Relaxed structures: GaP

The amount of Na in GaP was varied, by putting it in place of one Ga atom in cells of 32, 16 and 8 atoms. In each cell the atoms and the lattice relaxed.

GaP (F-43m), relaxed in HISS:
{"group": "F-43m", "cell": {"a": 5.429}, "sites": [["Ga", "4a", 0, 0, 0], ["P", "4c", 0.25, 0.25, 0.25]]}

Na substituting for Ga in GaP (F-43m), 6.25% Na, spin-polarized, relaxed in r2SCAN:
{"group": "I-43m", "cell": {"a": 10.978}, "sites": [["Ga", "6b", 0, 0, 0.5], ["Ga", "24g", 0.001, 0.252, 0.748], ["Na", "2a", 0, 0, 0], ["P", "8c", 0.1378, 0.1378, 0.8622], ["P", "24g", 0.1231, 0.1231, 0.3744]]}

Na substituting for Ga in GaP (F-43m), 6.25% Na, spin-polarized, relaxed in PBEsol:
{"group": "I-43m", "cell": {"a": 10.95}, "sites": [["Ga", "6b", 0, 0, 0.5], ["Ga", "24g", 0.0009, 0.2522, 0.7478], ["Na", "2a", 0, 0, 0], ["P", "8c", 0.1378, 0.1378, 0.8622], ["P", "24g", 0.1231, 0.1231, 0.3744]]}

Na substituting for Ga in GaP (F-43m), 12.5% Na, relaxed in r2SCAN:
16
Lattice="0.033 5.467 5.4778 5.467 0.033 5.4778 5.5 5.5 0" pbc="T T T"
Na 5.488 5.503 0.943
P 4.207 4.222 3.816
P 6.77 6.785 3.816
Ga 2.738 2.753 4.898
Ga 5.488 5.503 5.39
P 6.831 4.161 6.776
P 4.146 6.846 6.776
P 9.015 7.477 7.004
P 7.462 9.03 7.004
Ga 5.364 2.972 8.224
Ga 2.957 5.379 8.224
Ga 8.019 5.628 8.224
Ga 5.613 8.034 8.224
P 6.749 6.764 9.804
P 9.728 9.743 9.804
Ga 8.238 8.253 10.831

Na substituting for Ga in GaP (F-43m), 12.5% Na, relaxed in PBEsol:
16
Lattice="0.0235 5.4477 5.4555 5.4477 0.0235 5.4555 5.4711 5.4711 0" pbc="T T T"
Na 5.46 5.475 0.985
P 4.192 4.207 3.794
P 6.727 6.742 3.794
Ga 2.724 2.739 4.865
Ga 5.46 5.475 5.377
P 6.809 4.125 6.739
P 4.11 6.824 6.739
P 8.971 7.434 6.979
P 7.42 8.986 6.979
Ga 5.342 2.956 8.189
Ga 2.942 5.357 8.189
Ga 7.978 5.592 8.189
Ga 5.578 7.993 8.189
P 6.692 6.707 9.774
P 9.698 9.713 9.774
Ga 8.195 8.21 10.758

Na substituting for Ga in GaP (F-43m), 12.5% Na, relaxed in HISS:
16
Lattice="0.0375 5.4422 5.4684 5.4422 0.0375 5.4684 5.4797 5.4797 0" pbc="T T T"
Na 5.468 5.483 0.885
P 4.186 4.201 3.824
P 6.751 6.766 3.824
Ga 2.728 2.743 4.911
Ga 5.468 5.483 5.381
P 6.803 4.148 6.765
P 4.133 6.818 6.765
P 8.979 7.452 7.009
P 7.438 8.993 7.009
Ga 5.349 2.96 8.209
Ga 2.945 5.364 8.209
Ga 7.991 5.602 8.209
Ga 5.587 8.006 8.209
P 6.734 6.748 9.772
P 9.683 9.697 9.772
Ga 8.208 8.223 10.814

Na substituting for Ga in GaP (F-43m), 25% Na, relaxed in r2SCAN:
8
Lattice="-0.1295 0 5.374 5.374 0 -0.1295 0 5.8438 0" pbc="T T T"
P 4.177 1.527 1.076
P 1.866 4.249 1.83
Ga 2.644 0.629 2.609
Ga -0.043 2.913 2.673
P 3.423 4.249 3.387
P 1.112 1.527 4.141
Ga 2.58 2.913 5.296
Na -0.107 5.249 5.36

Na substituting for Ga in GaP (F-43m), 25% Na, relaxed in PBEsol:
8
Lattice="-0.0969 0 5.3471 5.3471 0 -0.0969 0 5.7939 0" pbc="T T T"
P 4.194 1.513 1.065
P 1.872 4.224 1.837
Ga 2.647 0.661 2.612
Ga -0.027 2.895 2.66
P 3.422 4.224 3.387
P 1.1 1.513 4.158
Ga 2.599 2.895 5.285
Na -0.075 5.134 5.334

Na substituting for Ga in GaP (F-43m), 25% Na, relaxed in HISS:
8
Lattice="-0.1335 0 5.3537 5.3537 0 -0.1335 0 5.827 0" pbc="T T T"
P 4.149 1.526 1.079
P 1.859 4.224 1.823
Ga 2.632 0.613 2.596
Ga -0.045 2.905 2.663
P 3.406 4.224 3.37
P 1.115 1.526 4.113
Ga 2.565 2.905 5.273
Na -0.111 5.268 5.34
